Relaxed structures: NbSi3C4

Films of NbSi3C4 with (11-20) faces were cut to different thicknesses. Each has the bulk's composition, and bare surfaces. Indices refer to the conventional cell of the ordered crystal (R3m). The in-plane lattice was held at the bulk's, and all atoms relaxed.

The (11-20) surface of NbSi3C4 (R3m), 4.7 Å film, relaxed in r2SCAN (VASP):
24
Lattice="10.7606 0.001 0 -0.916 5.3588 0 0 0 16.1337" pbc="T T F"
C 7.193 3.906 6.411
C 2.482 1.331 6.51
Nb 8.351 2.256 6.462
C 4.379 5.351 6.518
C 10.295 2.554 6.612
Si 2.603 5.25 6.741
Si 0.72 1.18 6.755
Si 5.416 3.911 6.769
Si 5.751 0.981 8.067
C 7.628 1.145 8.067
Si 2.964 2.34 8.067
C 4.843 2.653 8.067
Si 0.107 3.643 8.067
C 2.005 3.982 8.067
Nb 7.935 4.847 8.067
C -0.727 5.308 8.067
Si 0.72 1.18 9.378
Si 5.416 3.911 9.365
Si 2.603 5.25 9.393
C 10.295 2.554 9.521
C 2.482 1.331 9.624
C 4.379 5.351 9.616
Nb 8.351 2.256 9.671
C 7.193 3.906 9.723

The (11-20) surface of NbSi3C4 (R3m), 4.7 Å film, relaxed in PBEsol (VASP):
24
Lattice="10.7367 -0.0002 0 -0.9146 5.3503 0 0 0 16.1337" pbc="T T F"
C 7.191 3.88 6.41
C 5.294 0.005 6.505
C 2.476 1.343 6.499
Nb 8.324 2.227 6.468
C 10.256 2.558 6.614
Si 2.599 5.247 6.74
Si 0.71 1.184 6.754
Si 5.41 3.906 6.769
Si 5.736 0.982 8.067
C 7.617 1.118 8.067
Si 2.954 2.338 8.067
C 4.831 2.654 8.067
Si 0.103 3.641 8.067
C 2 3.983 8.067
Nb 7.925 4.82 8.067
C -0.734 5.306 8.067
Si 0.71 1.184 9.38
Si 5.41 3.906 9.365
Si 2.599 5.247 9.394
C 10.256 2.558 9.519
C 5.294 0.005 9.628
C 2.476 1.343 9.635
Nb 8.324 2.227 9.665
C 7.191 3.88 9.723

The (11-20) surface of NbSi3C4 (R3m), 6.3 Å film, relaxed in r2SCAN (VASP):
32
Lattice="10.7606 0.001 0 -0.916 5.3588 0 0 0 17.7005" pbc="T T F"
C 7.168 4.027 6.412
Nb 8.319 2.377 6.476
C 2.486 1.297 6.584
C 4.352 5.354 6.572
C 10.324 2.468 6.669
Si 0.733 1.126 6.814
Si 5.422 3.938 6.795
Si 2.597 5.216 6.826
Si 5.747 1.039 8.006
C 7.598 1.238 8.006
Si 2.985 2.369 7.997
Si 0.144 3.597 8.033
C 4.847 2.703 8.062
C 2.026 3.978 8.052
Nb 7.951 4.939 8.081
C -0.696 5.249 8.053
C 5.305 0.023 9.639
C 2.484 1.299 9.648
Nb 8.409 2.26 9.619
C -0.238 2.57 9.647
Si 0.602 0.918 9.668
Si 5.289 3.718 9.694
C 7.14 3.918 9.694
Si 2.527 5.049 9.704
Si 5.88 1.258 10.906
Si 3.055 2.537 10.874
Si 0.275 3.805 10.886
C 9.866 5.147 11.032
C 4.81 2.675 11.128
C 2.028 3.976 11.116
Nb 7.861 5.056 11.225
C 7.626 1.348 11.289

The (11-20) surface of NbSi3C4 (R3m), 6.3 Å film, relaxed in PBEsol (VASP):
32
Lattice="10.7367 -0.0002 0 -0.9146 5.3503 0 0 0 17.7005" pbc="T T F"
C 7.179 4.017 6.42
Nb 8.289 2.35 6.483
C 5.268 0.007 6.552
C 2.483 1.306 6.568
C 10.278 2.46 6.672
Si 0.728 1.125 6.816
Si 5.426 3.94 6.813
Si 2.595 5.211 6.826
Si 5.727 1.038 8.012
C 7.58 1.225 8.014
Si 2.974 2.363 8.006
Si 0.138 3.588 8.042
C 4.834 2.701 8.069
C 2.019 3.975 8.059
Nb 7.935 4.933 8.092
C -0.7 5.237 8.057
C 5.291 0.026 9.632
C 2.476 1.3 9.641
Nb 8.393 2.257 9.608
C -0.243 2.562 9.644
Si 0.596 0.913 9.658
Si 5.27 3.713 9.689
C 7.122 3.9 9.686
Si 2.516 5.038 9.695
Si 5.883 1.265 10.887
Si 3.052 2.536 10.875
Si 0.27 3.8 10.884
C 9.821 5.135 11.029
C 4.811 2.682 11.149
C 2.025 3.981 11.133
Nb 7.832 5.025 11.218
C 7.637 1.341 11.28

The (11-20) surface of NbSi3C4 (R3m), 7.8 Å film, relaxed in r2SCAN (VASP):
40
Lattice="10.7606 0.001 0 -0.916 5.3588 0 0 0 19.2673" pbc="T T F"
C 7.144 3.989 6.365
Nb 8.323 2.35 6.461
C 2.473 1.313 6.581
C 4.347 5.357 6.57
C 10.304 2.504 6.679
Si 0.719 1.155 6.822
Si 5.403 3.934 6.792
Si 2.593 5.239 6.811
Si 5.752 1.014 8.038
C 7.616 1.225 8.012
Si 2.981 2.358 8.039
Nb 7.926 4.933 7.982
C 4.847 2.682 8.068
Si 0.142 3.631 8.063
C 2.026 3.988 8.059
C -0.7 5.289 8.102
C 5.31 0.031 9.634
Si 0.672 0.981 9.634
C 2.551 1.373 9.634
Nb 8.453 2.297 9.634
C -0.21 2.654 9.634
Si 5.298 3.696 9.634
C 7.163 3.929 9.634
Si 2.516 5.044 9.634
Si 5.752 1.014 11.229
Si 2.981 2.358 11.228
C 4.847 2.682 11.2
Si 0.142 3.631 11.205
C 2.026 3.988 11.208
C -0.7 5.289 11.165
C 7.616 1.225 11.255
Nb 7.926 4.933 11.285
Si 0.719 1.155 12.445
Si 5.403 3.934 12.475
Si 2.593 5.239 12.456
C 10.304 2.504 12.589
C 2.473 1.313 12.686
C 4.347 5.357 12.698
Nb 8.323 2.35 12.807
C 7.144 3.989 12.902

The (11-20) surface of NbSi3C4 (R3m), 7.8 Å film, relaxed in PBEsol (VASP):
40
Lattice="10.7367 -0.0002 0 -0.9146 5.3503 0 0 0 19.2673" pbc="T T F"
C 7.151 3.969 6.368
Nb 8.294 2.316 6.469
C 5.264 0.013 6.554
C 2.464 1.322 6.566
C 10.256 2.505 6.682
Si 0.707 1.157 6.83
Si 5.408 3.941 6.818
Si 2.59 5.238 6.813
Si 5.738 1.014 8.045
C 7.606 1.207 8.032
Si 2.971 2.354 8.04
Nb 7.916 4.913 7.983
C 4.836 2.679 8.071
Si 0.137 3.626 8.069
C 2.018 3.984 8.06
C -0.707 5.281 8.112
C 5.295 0.031 9.634
Si 0.672 0.982 9.634
C 2.545 1.373 9.634
Nb 8.432 2.291 9.634
C -0.217 2.647 9.634
Si 5.285 3.696 9.634
C 7.153 3.922 9.634
Si 2.505 5.036 9.634
Si 5.738 1.014 11.222
C 7.606 1.207 11.235
Si 2.971 2.354 11.227
C 4.836 2.679 11.196
Si 0.137 3.626 11.198
C 2.018 3.984 11.208
C -0.707 5.281 11.155
Nb 7.916 4.913 11.284
Si 0.707 1.157 12.437
Si 5.408 3.941 12.449
Si 2.59 5.238 12.454
C 10.256 2.505 12.585
C 5.264 0.013 12.714
C 2.464 1.322 12.702
Nb 8.294 2.316 12.798
C 7.151 3.969 12.899
